Relaxed structures: Y2Pt3CuGa4

One point defect at a time was put into Y2Pt3CuGa4: Pt-on-Ga antisite (site 3 of 3); Cu-on-Pt antisite (5-fold site); Y interstitial. The perfect cell has 30 atoms. Its lattice was held, and the atoms relaxed.

Y2Pt3CuGa4 (P-4m2), relaxed in r2SCAN:
{"group": "P-4m2", "cell": {"a": 4.124, "c": 10.63}, "sites": [["Cu", "1b", 0.5, 0.5, 0], ["Ga", "1c", 0.5, 0.5, 0.5], ["Ga", "1d", 0, 0, 0.5], ["Ga", "2g", 0, 0.5, 0.8704], ["Pt", "1a", 0, 0, 0], ["Pt", "2g", 0, 0.5, 0.6395], ["Y", "2g", 0, 0.5, 0.2506]]}

Y2Pt3CuGa4 (started in P-4m2), relaxed in PBEsol (doubtful: it relaxed to a cell whose proportions differ from the given one's by over 8%):
{"group": "C222", "cell": {"a": 5.779, "b": 5.78, "c": 10.642}, "sites": [["Cu", "2b", 0, 0.5, 0], ["Ga", "2c", 0, 0.5, 0.5], ["Ga", "2d", 0, 0, 0.5], ["Ga", "4k", 0.25, 0.25, 0.1301], ["Pt", "2a", 0, 0, 0], ["Pt", "4k", 0.25, 0.25, 0.3596], ["Y", "4k", 0.25, 0.25, 0.7498]]}

A neutral Pt-on-Ga antisite (site 3 of 3) in Y2Pt3CuGa4 (P-4m2), 30-atom cell, relaxed in r2SCAN:
30
Lattice="4.124 -4.124 0 -8.248 -4.124 0 0 0 -10.6302" pbc="T T T"
Pt -4.025 -8.158 -10.55
Cu -2.206 -6.26 -10.596
Cu -6.042 -6.112 -10.596
Pt -4.223 -4.214 -10.55
Pt 0 -4.124 -10.619
Cu -2.062 -2.062 -10.601
Ga -2.112 -4.176 -9.313
Ga 2.112 -4.072 -9.313
Ga -6.186 -4.124 -9.059
Y -4.11 -2.056 -8.102
Y -0.014 -2.068 -8.102
Y -4.124 -6.186 -7.807
Pt 1.952 -4.232 -6.877
Pt -1.952 -4.016 -6.877
Pt -6.186 -4.124 -6.616
Ga -1.872 -6.071 -5.364
Ga -4.009 -3.939 -5.37
Ga 1.872 -2.177 -5.364
Ga -0.115 -0.185 -5.37
Ga -2.062 -2.062 -5.253
Ga 0 -4.124 -5.241
Pt -4.124 -6.186 -4.337
Pt 0.067 -6.133 -3.676
Pt -0.067 -2.115 -3.676
Y -6.186 -4.124 -2.777
Y -2.159 -4.22 -2.557
Y 2.159 -4.028 -2.557
Pt -4.124 -6.186 -1.749
Ga -4.188 -2.132 -1.236
Ga 0.064 -1.992 -1.236

A neutral Pt-on-Ga antisite (site 3 of 3) in Y2Pt3CuGa4 (P-4m2), 30-atom cell, relaxed in PBEsol (doubtful: it relaxed to a cell whose proportions differ from the given one's by over 8%):
30
Lattice="4.0863 -4.0863 0 -8.1735 -4.0872 0 0 0 -10.6416" pbc="T T T"
Pt -3.994 -8.07 -10.573
Cu -2.177 -6.188 -10.613
Cu -5.997 -6.073 -10.613
Pt -4.18 -4.19 -10.573
Pt 0 -4.087 -10.625
Cu -2.043 -2.043 -10.612
Ga -2.095 -4.131 -9.309
Ga 2.094 -4.042 -9.309
Ga -6.13 -4.087 -9.082
Y 0.001 -6.126 -8.117
Y -0.002 -2.048 -8.117
Y -4.087 -6.13 -7.819
Pt 1.931 -4.217 -6.886
Pt -1.931 -3.956 -6.886
Pt -6.13 -4.087 -6.648
Ga -1.866 -6.014 -5.381
Ga -3.979 -3.906 -5.377
Ga 1.866 -2.16 -5.381
Ga -0.108 -0.181 -5.377
Ga 0 -4.087 -5.242
Ga -2.043 -2.043 -5.229
Pt -4.087 -6.13 -4.317
Pt 0.046 -6.077 -3.674
Pt -0.046 -2.096 -3.674
Y -6.13 -4.087 -2.766
Y -2.135 -4.172 -2.553
Y 2.135 -4.001 -2.553
Pt -4.087 -6.13 -1.755
Ga -4.145 -2.114 -1.244
Ga 0.058 -1.973 -1.244

A neutral Cu-on-Pt antisite (5-fold site) in Y2Pt3CuGa4 (P-4m2), 30-atom cell, relaxed in r2SCAN:
30
Lattice="4.124 -4.124 0 -8.248 -4.124 0 0 0 -10.6302" pbc="T T T"
Ga -6.186 -4.124 -9.265
Ga -2.056 -4.121 -9.248
Ga 2.056 -4.127 -9.248
Y -4.124 -6.186 -7.989
Y -4.13 -2.07 -7.941
Y 0.006 -2.054 -7.941
Pt -6.186 -4.124 -6.795
Pt -2.069 -4.132 -6.784
Pt 2.069 -4.116 -6.784
Ga -4.119 -8.176 -5.268
Ga -6.118 -6.179 -5.269
Ga -2.13 -6.192 -5.269
Ga -4.129 -4.196 -5.268
Ga 0 -4.124 -5.302
Ga -2.062 -2.062 -5.303
Pt -4.148 -2.088 -3.855
Pt 0.024 -2.036 -3.855
Cu -4.124 -6.186 -3.811
Y -6.186 -4.124 -2.682
Y -2.042 -4.111 -2.69
Y 2.042 -4.137 -2.69
Ga -4.124 -6.186 -1.434
Ga -4.129 -2.07 -1.393
Ga 0.005 -2.054 -1.393
Pt -4.132 -8.238 -0.009
Cu -6.171 -6.193 -0.022
Cu -2.077 -6.179 -0.022
Pt -4.116 -4.134 -0.009
Pt 0 -4.124 -0.013
Cu -2.062 -2.062 -0.009

A neutral Cu-on-Pt antisite (5-fold site) in Y2Pt3CuGa4 (P-4m2), 30-atom cell, relaxed in PBEsol (doubtful: it relaxed to a cell whose proportions differ from the given one's by over 8%):
30
Lattice="4.0863 -4.0863 0 -8.1735 -4.0872 0 0 0 -10.6416" pbc="T T T"
Ga -6.13 -4.087 -9.265
Ga -2.04 -4.084 -9.252
Ga 2.039 -4.089 -9.252
Y -4.087 -6.13 -7.997
Y -4.091 -2.051 -7.955
Y 0.004 -2.036 -7.955
Pt -6.13 -4.087 -6.808
Pt -2.052 -4.096 -6.8
Pt 2.051 -4.077 -6.8
Ga -4.083 -8.105 -5.273
Ga -6.066 -6.124 -5.274
Ga -2.108 -6.136 -5.274
Ga -4.092 -4.155 -5.273
Ga 0 -4.087 -5.309
Ga -2.043 -2.043 -5.311
Cu -4.087 -6.13 -3.812
Pt -4.108 -2.067 -3.846
Pt 0.021 -2.02 -3.846
Y -6.13 -4.087 -2.688
Y -2.023 -4.072 -2.69
Y 2.023 -4.101 -2.69
Ga -4.087 -6.13 -1.454
Ga -4.093 -2.054 -1.396
Ga 0.006 -2.033 -1.396
Pt -4.093 -8.157 -0.011
Cu -6.112 -6.135 -0.022
Cu -2.063 -6.125 -0.022
Pt -4.081 -4.103 -0.011
Pt 0 -4.087 -0.011
Cu -2.043 -2.043 -0.008

A neutral Y interstitial in Y2Pt3CuGa4 (P-4m2), 30-atom cell, relaxed in r2SCAN:
31
Lattice="4.124 -4.124 0 -8.248 -4.124 0 0 0 -10.6302" pbc="T T T"
Pt 0.019 -4.099 -10.619
Pt -4.052 -3.693 -10.485
Pt -4.287 -7.979 -10.295
Y -2.226 -5.892 -10.233
Cu 1.891 -2.373 -10.07
Ga -1.921 -3.243 -9.26
Ga 1.924 -4.461 -8.928
Ga -6.117 -4.31 -8.875
Y 0.098 -2 -7.683
Y -4.323 -6.381 -7.631
Y -4.206 -2.133 -7.61
Pt -2.143 -4.228 -7.055
Pt -6.235 -4.095 -6.453
Pt 1.931 -4.126 -6.512
Ga -2.173 -6.011 -5.275
Ga -4.011 -4.156 -5.296
Ga -0.224 -4.027 -5.294
Ga -2.053 -2.194 -5.347
Ga 3.993 -4.102 -5.146
Ga 1.982 -2.066 -5.113
Pt -0.007 -6.121 -4.002
Pt -4.167 -6.095 -3.709
Pt -0.126 -2.039 -3.709
Y -6.221 -3.913 -3.081
Y 1.976 -4.031 -2.695
Y -2.099 -3.957 -2.592
Ga -0.07 -6.046 -1.591
Ga -4.516 -6.005 -1.299
Ga 0.087 -1.847 -1.24
Cu -6.262 -4.539 -0.621
Cu -2.134 -1.682 -0.335

A neutral Y interstitial in Y2Pt3CuGa4 (P-4m2), 30-atom cell, relaxed in PBEsol (doubtful: it relaxed to a cell whose proportions differ from the given one's by over 8%):
31
Lattice="4.0863 -4.0863 0 -8.1735 -4.0872 0 0 0 -10.6416" pbc="T T T"
Pt -3.998 -3.627 -10.433
Pt -4.243 -7.92 -10.291
Y -2.218 -5.801 -10.198
Cu 1.869 -2.329 -10.083
Ga -1.854 -3.154 -9.261
Ga 1.891 -4.437 -8.956
Ga -6.058 -4.269 -8.886
Y 0.112 -1.964 -7.662
Y -4.292 -6.33 -7.637
Y -4.169 -2.13 -7.612
Pt -2.13 -4.211 -7.094
Pt -6.183 -4.064 -6.463
Pt 1.907 -4.094 -6.544
Ga -2.044 -2.184 -5.367
Ga -2.156 -5.962 -5.279
Ga -3.974 -4.124 -5.305
Ga -0.231 -4.002 -5.309
Ga 3.944 -4.064 -5.15
Ga 1.959 -2.061 -5.113
Pt -0.008 -6.074 -3.99
Pt -4.131 -6.042 -3.695
Pt -0.142 -2.029 -3.708
Y -6.173 -3.9 -3.101
Y 1.94 -4.005 -2.705
Y -2.085 -3.939 -2.597
Ga -0.112 -6.024 -1.585
Ga -4.475 -5.968 -1.286
Ga 0.125 -1.814 -1.255
Cu -6.172 -4.433 -0.634
Cu -2.103 -1.672 -0.386
Pt 0.024 -4.063 -0.018
